Relaxed structures: Mg3Cd2HgS6

In Mg3Cd2HgS6, every Cd atom was replaced by Mn, Zn or Pb. Each began in the structure of Mg3Cd2HgS6, and the atoms and the lattice relaxed within its symmetry.

Mg3Cd2HgS6 (P3m1), relaxed in HSE06 (our DFT code):
{"group": "P3m1", "cell": {"a": 4.104, "c": 19.883}, "sites": [["Cd", "1a", 0, 0, 0.1648], ["Cd", "1c", "2/3", "1/3", 0.672], ["Hg", "1a", 0, 0, 0.4991], ["Mg", "1a", 0, 0, 0.837], ["Mg", "1c", "2/3", "1/3", 0.3293], ["Mg", "1c", "2/3", "1/3", 0.9966], ["S", "1a", 0, 0, 0.2931], ["S", "1a", 0, 0, 0.6279], ["S", "1a", 0, 0, 0.9602], ["S", "1c", "2/3", "1/3", 0.1202], ["S", "1c", "2/3", "1/3", 0.4532], ["S", "1c", "2/3", "1/3", 0.8005]]}

Mg3Cd2HgS6 (P3m1), relaxed in r2SCAN+rVV10 (our DFT code):
{"group": "P3m1", "cell": {"a": 4.083, "c": 19.838}, "sites": [["Cd", "1a", 0, 0, 0.1651], ["Cd", "1c", "2/3", "1/3", 0.6722], ["Hg", "1a", 0, 0, 0.4997], ["Mg", "1a", 0, 0, 0.8369], ["Mg", "1c", "2/3", "1/3", 0.329], ["Mg", "1c", "2/3", "1/3", 0.9967], ["S", "1a", 0, 0, 0.2931], ["S", "1a", 0, 0, 0.628], ["S", "1a", 0, 0, 0.9601], ["S", "1c", "2/3", "1/3", 0.1201], ["S", "1c", "2/3", "1/3", 0.4526], ["S", "1c", "2/3", "1/3", 0.8004]]}

Mg3Cd2HgS6 (P3m1), relaxed in B3PW91 (VASP):
{"group": "P3m1", "cell": {"a": 4.112, "c": 19.957}, "sites": [["Cd", "1a", 0, 0, 0.1647], ["Cd", "1c", "2/3", "1/3", 0.6725], ["Hg", "1a", 0, 0, 0.4992], ["Mg", "1a", 0, 0, 0.8373], ["Mg", "1c", "2/3", "1/3", 0.329], ["Mg", "1c", "2/3", "1/3", 0.9966], ["S", "1a", 0, 0, 0.293], ["S", "1a", 0, 0, 0.6281], ["S", "1a", 0, 0, 0.9602], ["S", "1c", "2/3", "1/3", 0.1198], ["S", "1c", "2/3", "1/3", 0.4526], ["S", "1c", "2/3", "1/3", 0.801]]}

Mg3Mn2HgS6 (P3m1), spin-polarized, not the ground state, relaxed in PBEsol (our DFT code):
{"group": "P3m1", "cell": {"a": 4.024, "c": 19.265}, "sites": [["Hg", "1a", 0, 0, 0.5037], ["Mg", "1a", 0, 0, 0.8332], ["Mg", "1c", "2/3", "1/3", 0.0003], ["Mg", "1c", "2/3", "1/3", 0.326], ["Mn", "1a", 0, 0, 0.1634], ["Mn", "1c", "2/3", "1/3", 0.6704], ["S", "1a", 0, 0, 0.2867], ["S", "1a", 0, 0, 0.6352], ["S", "1a", 0, 0, 0.9603], ["S", "1c", "2/3", "1/3", 0.1277], ["S", "1c", "2/3", "1/3", 0.4535], ["S", "1c", "2/3", "1/3", 0.7937]]}

Mg3Mn2HgS6 (P3m1), spin-polarized, not the ground state, relaxed in r2SCAN (our DFT code):
{"group": "P3m1", "cell": {"a": 4.047, "c": 19.518}, "sites": [["Hg", "1a", 0, 0, 0.5031], ["Mg", "1a", 0, 0, 0.8346], ["Mg", "1c", "2/3", "1/3", 0.3264], ["Mg", "1c", "2/3", "1/3", 0.9995], ["Mn", "1a", 0, 0, 0.1636], ["Mn", "1c", "2/3", "1/3", 0.6714], ["S", "1a", 0, 0, 0.2878], ["S", "1a", 0, 0, 0.6341], ["S", "1a", 0, 0, 0.9602], ["S", "1c", "2/3", "1/3", 0.1253], ["S", "1c", "2/3", "1/3", 0.4524], ["S", "1c", "2/3", "1/3", 0.7956]]}

Mg3Mn2HgS6 (P3m1), spin-polarized, not the ground state, relaxed in r2SCAN+rVV10 (our DFT code):
{"group": "P3m1", "cell": {"a": 4.032, "c": 19.453}, "sites": [["Hg", "1a", 0, 0, 0.5033], ["Mg", "1a", 0, 0, 0.8345], ["Mg", "1c", "2/3", "1/3", 0.3264], ["Mg", "1c", "2/3", "1/3", 0.9995], ["Mn", "1a", 0, 0, 0.1637], ["Mn", "1c", "2/3", "1/3", 0.6712], ["S", "1a", 0, 0, 0.2879], ["S", "1a", 0, 0, 0.634], ["S", "1a", 0, 0, 0.9602], ["S", "1c", "2/3", "1/3", 0.1254], ["S", "1c", "2/3", "1/3", 0.4524], ["S", "1c", "2/3", "1/3", 0.7954]]}

Mg3Mn2HgS6 (P3m1), spin-polarized, not the ground state, relaxed in B3PW91 (VASP):
{"group": "P3m1", "cell": {"a": 4.063, "c": 19.58}, "sites": [["Hg", "1a", 0, 0, 0.5024], ["Mg", "1a", 0, 0, 0.835], ["Mg", "1c", "2/3", "1/3", 0.3265], ["Mg", "1c", "2/3", "1/3", 0.9991], ["Mn", "1a", 0, 0, 0.1635], ["Mn", "1c", "2/3", "1/3", 0.6716], ["S", "1a", 0, 0, 0.2883], ["S", "1a", 0, 0, 0.6336], ["S", "1a", 0, 0, 0.9604], ["S", "1c", "2/3", "1/3", 0.1248], ["S", "1c", "2/3", "1/3", 0.4524], ["S", "1c", "2/3", "1/3", 0.7965]]}

Mg3Zn2HgS6 (P3m1), relaxed in PBEsol (our DFT code):
{"group": "P3m1", "cell": {"a": 3.95, "c": 19.413}, "sites": [["Hg", "1a", 0, 0, 0.5062], ["Mg", "1a", 0, 0, 0.8331], ["Mg", "1c", "2/3", "1/3", 0.0021], ["Mg", "1c", "2/3", "1/3", 0.326], ["S", "1a", 0, 0, 0.2842], ["S", "1a", 0, 0, 0.6359], ["S", "1a", 0, 0, 0.959], ["S", "1c", "2/3", "1/3", 0.1285], ["S", "1c", "2/3", "1/3", 0.4522], ["S", "1c", "2/3", "1/3", 0.7909], ["Zn", "1a", 0, 0, 0.1648], ["Zn", "1c", "2/3", "1/3", 0.6712]]}

Mg3Zn2HgS6 (P3m1), relaxed in r2SCAN (our DFT code):
{"group": "P3m1", "cell": {"a": 3.966, "c": 19.511}, "sites": [["Hg", "1a", 0, 0, 0.5063], ["Mg", "1a", 0, 0, 0.8337], ["Mg", "1c", "2/3", "1/3", 0.0017], ["Mg", "1c", "2/3", "1/3", 0.3254], ["S", "1a", 0, 0, 0.2841], ["S", "1a", 0, 0, 0.6363], ["S", "1a", 0, 0, 0.9591], ["S", "1c", "2/3", "1/3", 0.1276], ["S", "1c", "2/3", "1/3", 0.451], ["S", "1c", "2/3", "1/3", 0.792], ["Zn", "1a", 0, 0, 0.1646], ["Zn", "1c", "2/3", "1/3", 0.6721]]}

Mg3Zn2HgS6 (P3m1), relaxed in r2SCAN+rVV10 (our DFT code):
{"group": "P3m1", "cell": {"a": 3.95, "c": 19.465}, "sites": [["Hg", "1a", 0, 0, 0.5066], ["Mg", "1a", 0, 0, 0.8337], ["Mg", "1c", "2/3", "1/3", 0.0019], ["Mg", "1c", "2/3", "1/3", 0.3256], ["S", "1a", 0, 0, 0.2841], ["S", "1a", 0, 0, 0.6363], ["S", "1a", 0, 0, 0.959], ["S", "1c", "2/3", "1/3", 0.1276], ["S", "1c", "2/3", "1/3", 0.451], ["S", "1c", "2/3", "1/3", 0.7917], ["Zn", "1a", 0, 0, 0.1646], ["Zn", "1c", "2/3", "1/3", 0.6719]]}

Mg3Zn2HgS6 (P3m1), relaxed in B3PW91 (VASP):
{"group": "P3m1", "cell": {"a": 3.986, "c": 19.543}, "sites": [["Hg", "1a", 0, 0, 0.5053], ["Mg", "1a", 0, 0, 0.8339], ["Mg", "1c", "2/3", "1/3", 0.0013], ["Mg", "1c", "2/3", "1/3", 0.3254], ["S", "1a", 0, 0, 0.2848], ["S", "1a", 0, 0, 0.6359], ["S", "1a", 0, 0, 0.9593], ["S", "1c", "2/3", "1/3", 0.1272], ["S", "1c", "2/3", "1/3", 0.4512], ["S", "1c", "2/3", "1/3", 0.7929], ["Zn", "1a", 0, 0, 0.1645], ["Zn", "1c", "2/3", "1/3", 0.6723]]}

Mg3Pb2HgS6 (P3m1), unstable to distortion according to a learned potential, relaxed in PBEsol (our DFT code):
{"group": "P3m1", "cell": {"a": 4.114, "c": 21.707}, "sites": [["Hg", "1a", 0, 0, 0.4907], ["Mg", "1a", 0, 0, 0.8467], ["Mg", "1c", "2/3", "1/3", 0.3391], ["Mg", "1c", "2/3", "1/3", 0.9868], ["Pb", "1a", 0, 0, 0.1659], ["Pb", "1c", "2/3", "1/3", 0.6739], ["S", "1a", 0, 0, 0.3075], ["S", "1a", 0, 0, 0.6104], ["S", "1a", 0, 0, 0.9606], ["S", "1c", "2/3", "1/3", 0.1026], ["S", "1c", "2/3", "1/3", 0.4544], ["S", "1c", "2/3", "1/3", 0.8153]]}

Mg3Pb2HgS6 (P3m1), unstable to distortion according to a learned potential, relaxed in r2SCAN (our DFT code):
{"group": "P3m1", "cell": {"a": 4.122, "c": 21.98}, "sites": [["Hg", "1a", 0, 0, 0.4904], ["Mg", "1a", 0, 0, 0.8475], ["Mg", "1c", "2/3", "1/3", 0.339], ["Mg", "1c", "2/3", "1/3", 0.9868], ["Pb", "1a", 0, 0, 0.1651], ["Pb", "1c", "2/3", "1/3", 0.6739], ["S", "1a", 0, 0, 0.3082], ["S", "1a", 0, 0, 0.6104], ["S", "1a", 0, 0, 0.9606], ["S", "1c", "2/3", "1/3", 0.1018], ["S", "1c", "2/3", "1/3", 0.4534], ["S", "1c", "2/3", "1/3", 0.8166]]}

Mg3Pb2HgS6 (P3m1), unstable to distortion according to a learned potential, relaxed in r2SCAN+rVV10 (our DFT code):
{"group": "P3m1", "cell": {"a": 4.1, "c": 21.915}, "sites": [["Hg", "1a", 0, 0, 0.4909], ["Mg", "1a", 0, 0, 0.8473], ["Mg", "1c", "2/3", "1/3", 0.3391], ["Mg", "1c", "2/3", "1/3", 0.9872], ["Pb", "1a", 0, 0, 0.1658], ["Pb", "1c", "2/3", "1/3", 0.6742], ["S", "1a", 0, 0, 0.3079], ["S", "1a", 0, 0, 0.6101], ["S", "1a", 0, 0, 0.9604], ["S", "1c", "2/3", "1/3", 0.1018], ["S", "1c", "2/3", "1/3", 0.4532], ["S", "1c", "2/3", "1/3", 0.816]]}

Mg3Pb2HgS6 (P3m1), unstable to distortion according to a learned potential, relaxed in B3PW91 (VASP):
{"group": "P3m1", "cell": {"a": 4.139, "c": 21.99}, "sites": [["Hg", "1a", 0, 0, 0.4901], ["Mg", "1a", 0, 0, 0.8477], ["Mg", "1c", "2/3", "1/3", 0.3388], ["Mg", "1c", "2/3", "1/3", 0.9865], ["Pb", "1a", 0, 0, 0.1645], ["Pb", "1c", "2/3", "1/3", 0.6738], ["S", "1a", 0, 0, 0.3079], ["S", "1a", 0, 0, 0.6112], ["S", "1a", 0, 0, 0.9608], ["S", "1c", "2/3", "1/3", 0.102], ["S", "1c", "2/3", "1/3", 0.4536], ["S", "1c", "2/3", "1/3", 0.817]]}

Mg3Pb2HgS6 (P3m1), held on the lattice of Mg3Cd2HgS6, relaxed in HSE06 (our DFT code):
{"group": "P3m1", "cell": {"a": 4.104, "c": 19.883}, "sites": [["Hg", "1a", 0, 0, 0.4849], ["Mg", "1a", 0, 0, 0.8485], ["Mg", "1c", "2/3", "1/3", 0.3347], ["Mg", "1c", "2/3", "1/3", 0.9766], ["Pb", "1a", 0, 0, 0.1621], ["Pb", "1c", "2/3", "1/3", 0.677], ["S", "1a", 0, 0, 0.3102], ["S", "1a", 0, 0, 0.6136], ["S", "1a", 0, 0, 0.9668], ["S", "1c", "2/3", "1/3", 0.0992], ["S", "1c", "2/3", "1/3", 0.4559], ["S", "1c", "2/3", "1/3", 0.8246]]}

Mg3Pb2HgS6 (P3m1), held on the lattice of Mg3Cd2HgS6, relaxed in PBEsol (our DFT code):
{"group": "P3m1", "cell": {"a": 4.083, "c": 19.732}, "sites": [["Hg", "1a", 0, 0, 0.485], ["Mg", "1a", 0, 0, 0.8486], ["Mg", "1c", "2/3", "1/3", 0.3338], ["Mg", "1c", "2/3", "1/3", 0.975], ["Pb", "1a", 0, 0, 0.1624], ["Pb", "1c", "2/3", "1/3", 0.6779], ["S", "1a", 0, 0, 0.31], ["S", "1a", 0, 0, 0.6135], ["S", "1a", 0, 0, 0.968], ["S", "1c", "2/3", "1/3", 0.0986], ["S", "1c", "2/3", "1/3", 0.4559], ["S", "1c", "2/3", "1/3", 0.8251]]}

Mg3Pb2HgS6 (P3m1), held on the lattice of Mg3Cd2HgS6, relaxed in r2SCAN (our DFT code):
{"group": "P3m1", "cell": {"a": 4.1, "c": 19.905}, "sites": [["Hg", "1a", 0, 0, 0.4851], ["Mg", "1a", 0, 0, 0.8484], ["Mg", "1c", "2/3", "1/3", 0.3344], ["Mg", "1c", "2/3", "1/3", 0.9767], ["Pb", "1a", 0, 0, 0.1626], ["Pb", "1c", "2/3", "1/3", 0.6774], ["S", "1a", 0, 0, 0.3103], ["S", "1a", 0, 0, 0.6133], ["S", "1a", 0, 0, 0.9666], ["S", "1c", "2/3", "1/3", 0.099], ["S", "1c", "2/3", "1/3", 0.4554], ["S", "1c", "2/3", "1/3", 0.8248]]}

Mg3Pb2HgS6 (P3m1), held on the lattice of Mg3Cd2HgS6, relaxed in r2SCAN+rVV10 (our DFT code):
{"group": "P3m1", "cell": {"a": 4.083, "c": 19.837}, "sites": [["Hg", "1a", 0, 0, 0.4851], ["Mg", "1a", 0, 0, 0.8484], ["Mg", "1c", "2/3", "1/3", 0.3342], ["Mg", "1c", "2/3", "1/3", 0.9763], ["Pb", "1a", 0, 0, 0.1628], ["Pb", "1c", "2/3", "1/3", 0.6777], ["S", "1a", 0, 0, 0.3105], ["S", "1a", 0, 0, 0.6131], ["S", "1a", 0, 0, 0.9669], ["S", "1c", "2/3", "1/3", 0.0987], ["S", "1c", "2/3", "1/3", 0.4553], ["S", "1c", "2/3", "1/3", 0.825]]}

Mg3Pb2HgS6 (P3m1), held on the lattice of Mg3Cd2HgS6, relaxed in B3PW91 (VASP):
{"group": "P3m1", "cell": {"a": 4.112, "c": 19.957}, "sites": [["Hg", "1a", 0, 0, 0.4856], ["Mg", "1a", 0, 0, 0.8484], ["Mg", "1c", "2/3", "1/3", 0.3342], ["Mg", "1c", "2/3", "1/3", 0.9774], ["Pb", "1a", 0, 0, 0.1622], ["Pb", "1c", "2/3", "1/3", 0.6773], ["S", "1a", 0, 0, 0.3097], ["S", "1a", 0, 0, 0.614], ["S", "1a", 0, 0, 0.9663], ["S", "1c", "2/3", "1/3", 0.0994], ["S", "1c", "2/3", "1/3", 0.4551], ["S", "1c", "2/3", "1/3", 0.8243]]}
